Relaxed structures: Mg2TiO4

In Mg2TiO4, one O atom in 16 (next to 3 Mg and 1 Ti) was replaced by N, F or P. All runs used one cell of 28 atoms, in which the atoms and the lattice relaxed.

Mg2TiO4 (Imma), relaxed in PBEsol (Quantum ESPRESSO):
{"group": "Imma", "cell": {"a": 5.932, "b": 5.96, "c": 8.478}, "sites": [["Mg", "4d", 0.25, 0.25, 0.75], ["Mg", "4e", 0, 0.25, 0.1361], ["O", "8h", 0, 0.0144, 0.7266], ["O", "8i", 0.2244, 0.25, 0.5019], ["Ti", "4b", 0, 0, 0.5]]}

N substituting for O (next to 3 Mg and 1 Ti) in Mg2TiO4 (Imma), 1 in 16, spin-polarized, relaxed in PBEsol (Quantum ESPRESSO):
28
Lattice="-5.9158 0 0 0 -5.9963 -0.0008 0 0.0011 8.5355" pbc="T T T"
O -4.283 -4.494 0.017
O -1.633 -4.494 0.017
Mg 0 -1.58 1.099
O -2.958 -5.896 1.93
O -2.958 -3.062 1.919
Mg -4.43 -4.457 2.131
Mg -1.485 -4.457 2.131
O 0 -3.097 2.345
N 0 -0.02 2.368
Mg -2.958 -1.484 3.095
O -4.57 -4.506 4.246
O -1.346 -4.506 4.246
Ti 0 -2.862 4.25
Ti 0 -5.858 4.315
O -4.564 -1.519 4.309
O -1.352 -1.519 4.309
Mg -2.958 -4.491 5.438
O 0 -2.945 6.182
O 0 -0.122 6.245
Mg -4.439 -1.511 6.402
Mg -1.476 -1.511 6.402
O -2.958 -2.917 6.606
O -2.958 -0.078 6.613
Mg 0 -4.519 7.371
Ti -2.958 -3.009 8.52
O -4.274 -1.505 8.5
O -1.641 -1.505 8.5
Ti -2.958 -0.01 8.519

P substituting for O (next to 3 Mg and 1 Ti) in Mg2TiO4 (Imma), 1 in 16, spin-polarized, relaxed in PBEsol (Quantum ESPRESSO):
28
Lattice="-5.992 0 0 0 -6.0986 -0.0228 0 0.0321 8.614" pbc="T T T"
O -4.367 -4.454 -0.002
O -1.625 -4.454 -0.002
Ti -2.996 -0.153 0.011
Mg 0 -2.11 0.757
O -2.996 -5.931 1.911
O -2.996 -3.034 1.921
Mg -4.409 -4.415 2.206
Mg -1.583 -4.415 2.206
P 0 -0.214 2.156
O 0 -3.179 2.414
Mg -2.996 -1.444 3.112
O -4.629 -4.531 4.339
O -1.363 -4.531 4.339
Ti 0 -2.807 4.324
Ti 0 -5.824 4.445
O -4.602 -1.544 4.398
O -1.39 -1.544 4.398
Mg -2.996 -4.511 5.513
O 0 -2.952 6.284
O 0 -0.126 6.332
Mg -4.474 -1.508 6.445
Mg -1.518 -1.508 6.445
O -2.996 -2.911 6.641
O -2.996 -0.001 6.717
Mg 0 -4.612 7.425
Ti -2.996 -3.135 8.53
O -4.294 -1.493 8.516
O -1.698 -1.493 8.516
